BaCuBi (I41md)

The starting structure is a calculated one from the Alexandria database (agm003061051).

r2SCAN: meta-GGA DFT (our DFT code), gave the structure
PBEsol: plane-wave DFT (our DFT code), relaxed for itself
MACE-MPA-0: machine-learned potential, relaxed for itself

Computing times, on virtual CPUs of a shared AMD EPYC server
Method | k-points | One run
r2SCAN (our DFT code) | 8×8×8 | 2.2 min on 1 CPU
r2SCAN (VASP) | 8×8×8 | not given
PBEsol (our DFT code) | 8×8×8 | 85 s on 1 CPU
r2SCAN+SOC (our DFT code) | 8×8×8 | 2.2 min on 2 CPUs
HSE06 (our DFT code) | 8×8×8 | 93 s on 12 CPUs
HISS (our DFT code) | 8×8×8 | 99 s on 12 CPUs
MACE-MPA-0 | n/a | under 1 s on 1 CPU
One run is the wall time to compute the 6-atom cell from scratch, at fixed geometry with those k-points, plus any analysis of its bands, orbitals and charges, which differs between methods.

The density of states is a broadened average over interpolated bands, and can be 20% or more from the value at the Fermi level itself.

The crystal is tetragonal (I41md). Its primitive cell in POSCAR format:
BaCuBi
1.0
0 -4.7665 0
-4.7665 0 0
2.3832 -2.3832 -8.1235
Cu Ba Bi
2 2 2
Direct
0.4141 0.5859 0.1718
0.1641 0.3359 0.6718
0.9999 0.0001 0.0001
0.7499 0.7501 0.5001
0.5818 0.4182 0.8363
0.3318 0.1682 0.3363

Property | r2SCAN | PBEsol | MACE-MPA-0
Formation energy (eV/atom) | −0.636 | −0.522 | −0.526
Volume per atom (Å³) | 30.76 | 29.51 | 31.52
Bulk modulus (GPa) | n/a | 45 | 34
Density of states at E_F (states/eV per atom) | 0.08 | 0.12 | n/a
Shear modulus (GPa) | n/a | 26 | 20
Debye temperature from elasticity (K) | n/a | 195 | 175
Highest phonon at Γ (cm⁻¹) | n/a | 152 | 124

It has no band gap in r2SCAN.

At 0 K, PBEsol finds no imaginary vibration at the zone centre.